Crystal record: PbSn2Se2Te (Cmc21)

The starting structure is a calculated one from the Alexandria database (agm004751334).

Method
Structure relaxed by PBEsol in the program VASP. Also run on that structure: the hybrid HSE06 (VASP). Relaxed separately: the machine-learned potential PET-OMat-S.

Computing times, on virtual CPUs of a shared Intel Xeon server
Method | k-points | One run
PBEsol (VASP) | 6×6×5 | 4.9 min on 4 CPUs
r2SCAN (VASP) | 6×6×5 | 4.4 min on 8 CPUs
HSE06 (VASP) | 3×3×3 | 17 min on 16 CPUs
PET-OMat-S | n/a | under 1 s on 1 CPU
One run is the wall time to compute the 12-atom cell from scratch, at fixed geometry with those k-points, plus any analysis of its bands, orbitals and charges, which differs between methods.

Spin-orbit coupling is left out of the properties listed below, though the crystal holds Pb and Te.

Properties
Property | Method and value
Band gap (eV) | PBEsol gives 0.39, HSE06 gives 0.55
Formation energy (eV/atom) | PBEsol gives −0.384, PET-OMat-S gives −0.411
Volume per atom (Å³) | PBEsol gives 29.49, PET-OMat-S gives 31.79
Bulk modulus (GPa) | PET-OMat-S gives 25
Harmonic-mean hole mass (m_e) | PBEsol gives 0.54

In PBEsol the gap is nearly direct.

Stability
At 0 K, PET-OMat-S finds no imaginary vibration in a supercell of 24 atoms.

Structure
data_PbSn2Se2Te
_symmetry_space_group_name_H-M 'Cmc21'
_symmetry_Int_Tables_number 36
_cell_length_a 18.341
_cell_length_b 6.209
_cell_length_c 6.216
_cell_angle_alpha 90
_cell_angle_beta 90
_cell_angle_gamma 90
loop_
_atom_site_label
_atom_site_fract_x
_atom_site_fract_y
_atom_site_fract_z
Se1 0.1682 0.2331 0.4846
Sn1 0.1713 0.2283 0.0246
Te1 0 0.2495 0.9939
Pb1 0 0.252 0.4995

Sn has 5 Se at 2.86 to 3.36 and 1 Te at 3.15 Å.